Relaxed structures: Ti3Ir

Films of Ti3Ir with (110) faces were cut to different thicknesses. Each has the bulk's composition, and bare surfaces. The in-plane lattice was held at the bulk's, and all atoms relaxed.

Ti3Ir (Fm-3m), relaxed in r2SCAN+SOC:
{"group": "Fm-3m", "cell": {"a": 6.263}, "sites": [["Ir", "4b", 0, 0, 0.5], ["Ti", "4a", 0, 0, 0], ["Ti", "8c", 0.25, 0.25, 0.25]]}

The (110) surface of Ti3Ir (Fm-3m), 4.4 Å film, relaxed in r2SCAN:
8
Lattice="4.4289 0 0 0 6.2634 0 0 0 15.1965" pbc="T T F"
Ti 2.214 3.132 6.218
Ti 0 1.423 6.566
Ti 0 4.84 6.566
Ir 2.214 0 6.823
Ir 0 3.132 8.374
Ti 2.214 1.709 8.631
Ti 2.214 4.555 8.631
Ti 0 0 8.978

The (110) surface of Ti3Ir (Fm-3m), 4.4 Å film, relaxed in PBEsol:
8
Lattice="4.3931 0 0 0 6.2128 0 0 0 15.1965" pbc="T T F"
Ti 2.197 3.106 6.305
Ti 0 1.432 6.556
Ti 0 4.78 6.556
Ir 2.197 0 6.821
Ir 0 3.106 8.375
Ti 2.197 1.674 8.64
Ti 2.197 4.539 8.64
Ti 0 0 8.892

The (110) surface of Ti3Ir (Fm-3m), 4.4 Å film, relaxed in r2SCAN+SOC:
8
Lattice="4.4283 0 0 0 6.2626 0 0 0 15.1965" pbc="T T F"
Ti 2.214 3.131 6.227
Ti 0 1.427 6.563
Ti 0 4.835 6.563
Ir 2.214 0 6.823
Ir 0 3.131 8.374
Ti 2.214 1.704 8.634
Ti 2.214 4.559 8.634
Ti 0 0 8.969

The (110) surface of Ti3Ir (Fm-3m), 6.6 Å film, relaxed in r2SCAN:
12
Lattice="4.4289 0 0 0 6.2634 0 0 0 17.393" pbc="T T F"
Ti 2.214 3.132 6.311
Ti 0 1.527 6.541
Ti 0 4.737 6.541
Ir 2.214 0 6.751
Ti 0 0 8.697
Ti 2.214 1.646 8.697
Ir 0 3.132 8.697
Ti 2.214 4.618 8.697
Ir 2.214 0 10.642
Ti 0 1.527 10.852
Ti 0 4.737 10.852
Ti 2.214 3.132 11.082

The (110) surface of Ti3Ir (Fm-3m), 6.6 Å film, relaxed in PBEsol:
12
Lattice="4.3931 0 0 0 6.2128 0 0 0 17.393" pbc="T T F"
Ti 2.197 3.106 6.35
Ti 0 1.516 6.559
Ti 0 4.697 6.559
Ir 2.197 0 6.752
Ti 0 0 8.697
Ti 2.197 1.628 8.697
Ir 0 3.106 8.697
Ti 2.197 4.585 8.697
Ir 2.197 0 10.641
Ti 0 1.516 10.834
Ti 0 4.697 10.834
Ti 2.197 3.106 11.043

The (110) surface of Ti3Ir (Fm-3m), 6.6 Å film, relaxed in r2SCAN+SOC:
12
Lattice="4.4283 0 0 0 6.2626 0 0 0 17.393" pbc="T T F"
Ti 2.214 3.131 6.311
Ti 0 1.523 6.538
Ti 0 4.74 6.538
Ir 2.214 0 6.747
Ti 0 0 8.697
Ti 2.214 1.643 8.697
Ir 0 3.131 8.697
Ti 2.214 4.619 8.697
Ir 2.214 0 10.646
Ti 0 1.523 10.855
Ti 0 4.74 10.855
Ti 2.214 3.131 11.082

The (110) surface of Ti3Ir (Fm-3m), 8.8 Å film, relaxed in r2SCAN:
16
Lattice="4.4289 0 0 0 6.2634 0 0 0 19.5896" pbc="T T F"
Ti 2.214 3.132 6.321
Ti 0 1.531 6.522
Ti 0 4.733 6.522
Ir 2.214 0 6.766
Ti 0 0 8.683
Ti 2.214 1.614 8.705
Ir 0 3.132 8.657
Ti 2.214 4.65 8.705
Ir 2.214 0 10.932
Ti 0 1.518 10.884
Ti 2.214 3.132 10.906
Ti 0 4.745 10.884
Ir 0 3.132 12.824
Ti 2.214 1.601 13.068
Ti 2.214 4.663 13.068
Ti 0 0 13.269

The (110) surface of Ti3Ir (Fm-3m), 8.8 Å film, relaxed in PBEsol:
16
Lattice="4.3931 0 0 0 6.2128 0 0 0 19.5896" pbc="T T F"
Ti 2.197 3.106 6.357
Ti 0 1.509 6.556
Ti 0 4.704 6.556
Ir 2.197 0 6.756
Ti 0 0 8.704
Ti 2.197 1.594 8.711
Ir 0 3.106 8.667
Ti 2.197 4.619 8.711
Ir 2.197 0 10.923
Ti 0 1.512 10.879
Ti 2.197 3.106 10.885
Ti 0 4.7 10.879
Ir 0 3.106 12.833
Ti 2.197 1.597 13.033
Ti 2.197 4.615 13.033
Ti 0 0 13.232

The (110) surface of Ti3Ir (Fm-3m), 8.8 Å film, relaxed in r2SCAN+SOC:
16
Lattice="4.4283 0 0 0 6.2626 0 0 0 19.5896" pbc="T T F"
Ti 2.214 3.131 6.324
Ti 0 1.53 6.52
Ti 0 4.733 6.52
Ir 2.214 0 6.763
Ti 0 0 8.679
Ti 2.214 1.612 8.705
Ir 0 3.131 8.657
Ti 2.214 4.65 8.705
Ir 2.214 0 10.933
Ti 0 1.519 10.885
Ti 2.214 3.131 10.911
Ti 0 4.744 10.885
Ir 0 3.131 12.826
Ti 2.214 1.602 13.07
Ti 2.214 4.661 13.07
Ti 0 0 13.266

The (110) surface of Ti3Ir (Fm-3m), 11.0 Å film, relaxed in r2SCAN:
20
Lattice="4.4289 0 0 0 6.2634 0 0 0 21.7861" pbc="T T F"
Ti 2.214 3.132 6.312
Ti 0 1.535 6.517
Ti 0 4.729 6.517
Ir 2.214 0 6.758
Ti 0 0 8.688
Ti 2.214 1.608 8.704
Ir 0 3.132 8.66
Ti 2.214 4.656 8.704
Ir 2.214 0 10.893
Ti 0 1.567 10.893
Ti 2.214 3.132 10.893
Ti 0 4.696 10.893
Ti 0 0 13.098
Ti 2.214 1.608 13.082
Ir 0 3.132 13.126
Ti 2.214 4.656 13.082
Ir 2.214 0 15.028
Ti 0 1.535 15.269
Ti 0 4.729 15.269
Ti 2.214 3.132 15.474

The (110) surface of Ti3Ir (Fm-3m), 11.0 Å film, relaxed in PBEsol:
20
Lattice="4.3931 0 0 0 6.2128 0 0 0 21.7861" pbc="T T F"
Ti 2.197 3.106 6.361
Ti 0 1.516 6.557
Ti 0 4.697 6.557
Ir 2.197 0 6.758
Ti 0 0 8.703
Ti 2.197 1.588 8.718
Ir 0 3.106 8.68
Ti 2.197 4.625 8.718
Ir 2.197 0 10.893
Ti 0 1.548 10.893
Ti 2.197 3.106 10.893
Ti 0 4.664 10.893
Ti 0 0 13.083
Ti 2.197 1.588 13.068
Ir 0 3.106 13.106
Ti 2.197 4.625 13.068
Ir 2.197 0 15.028
Ti 0 1.516 15.229
Ti 0 4.697 15.229
Ti 2.197 3.106 15.425

The (110) surface of Ti3Ir (Fm-3m), 11.0 Å film, relaxed in r2SCAN+SOC:
20
Lattice="4.4283 0 0 0 6.2626 0 0 0 21.7861" pbc="T T F"
Ti 2.214 3.131 6.313
Ti 0 1.529 6.514
Ti 0 4.733 6.514
Ir 2.214 0 6.751
Ti 0 0 8.688
Ti 2.214 1.607 8.699
Ir 0 3.131 8.657
Ti 2.214 4.656 8.699
Ir 2.214 0 10.893
Ti 0 1.568 10.893
Ti 2.214 3.131 10.893
Ti 0 4.695 10.893
Ti 0 0 13.098
Ti 2.214 1.607 13.087
Ir 0 3.131 13.129
Ti 2.214 4.656 13.087
Ir 2.214 0 15.035
Ti 0 1.529 15.272
Ti 0 4.733 15.272
Ti 2.214 3.131 15.474
